Relaxed structures: AgBiO2

In AgBiO2, every Ag atom was replaced by Na, Cu or Au. Each began in the structure of AgBiO2, and the atoms and the lattice relaxed within its symmetry.

NaBiO2 (P4mm), unstable to distortion according to a learned potential, relaxed in PBE+D3(BJ) (Quantum ESPRESSO):
{"group": "P4mm", "cell": {"a": 4.126, "c": 3.563}, "sites": [["Bi", "1b", 0.5, 0.5, 0.253], ["Na", "1a", 0, 0, 0.7278], ["O", "2c", 0, 0.5, 0.0096]]}

CuBiO2 (P4mm), unstable to distortion according to a learned potential, relaxed in PBE+D3(BJ) (Quantum ESPRESSO) (doubtful):
{"group": "P4mm", "cell": {"a": 4.052, "c": 3.425}, "sites": [["Bi", "1b", 0.5, 0.5, 0.2742], ["Cu", "1a", 0, 0, 0.8434], ["O", "2c", 0, 0.5, 0.9412]]}

AuBiO2 (P4mm), held on the lattice of AgBiO2, relaxed in PBE+D3(BJ) (Quantum ESPRESSO) (doubtful):
{"group": "P4mm", "cell": {"a": 4.071, "c": 3.654}, "sites": [["Au", "1a", 0, 0, 0.6983], ["Bi", "1b", 0.5, 0.5, 0.302], ["O", "2c", 0, 0.5, 0.9999]]}
